Computed properties of BaSc2HfO6 (Pmc21)

The starting structure is that of GdScO3 (Pnma), with Gd replaced by equal parts of Ba and Hf in one ordered arrangement.

We optimised the atoms and lattice with plane-wave PBEsol in VASP, keeping the symmetry. We then ran the hybrid HSEsol (VASP) on the result. For comparison we relaxed it with the machine-learned potential MACE-MPA-0.

Computing times, on virtual CPUs of a shared server
Method | k-points | One run
PBEsol (VASP) | 3×4×4 | 3.7 min on 2 CPUs
r2SCAN (VASP) | 3×4×4 | 3.7 min on 6 CPUs
HSEsol (VASP) | 2×2×2 | 8.6 min on 8 CPUs
MACE-MPA-0 | n/a | under 1 s on 1 CPU
One run is the wall time to compute the 20-atom cell from scratch, at fixed geometry with those k-points, plus any analysis of its bands, orbitals and charges, which differs between methods.

Band gap (eV): PBEsol gives 3.48, HSEsol gives 5.13
Formation energy (eV/atom): PBEsol gives −3.405, MACE-MPA-0 gives −3.427
Volume per atom (Å³): PBEsol gives 12.48, MACE-MPA-0 gives 13.00
Bulk modulus (GPa): MACE-MPA-0 gives 146

In PBEsol the gap is indirect; the valence edge is mainly O p; the conduction edge is mainly Sc d and Hf d.

At 0 K, MACE-MPA-0 finds no imaginary vibration in a supercell of 80 atoms.

The crystal is orthorhombic (Pmc21). Its primitive cell in POSCAR format:
BaSc2HfO6
1.0
8.2049 0 0
0 5.3908 0
0 0 5.6438
O Sc Ba Hf
12 4 2 2
Direct
0.3458 0.4442 0.3128
0.259 0.8998 0.1674
0.6542 0.5558 0.8128
0.741 0.1002 0.6674
0.259 0.1002 0.6674
0.3458 0.5558 0.8128
0.741 0.8998 0.1674
0.6542 0.4442 0.3128
0 0.7315 0.5109
0.5 0.1009 0.9397
0 0.2685 0.0109
0.5 0.8991 0.4397
0.2652 0.7626 0.5109
0.2652 0.2374 0.0109
0.7348 0.2374 0.0109
0.7348 0.7626 0.5109
0 0.249 0.4828
0 0.751 0.9828
0.5 0.7422 0.0844
0.5 0.2578 0.5844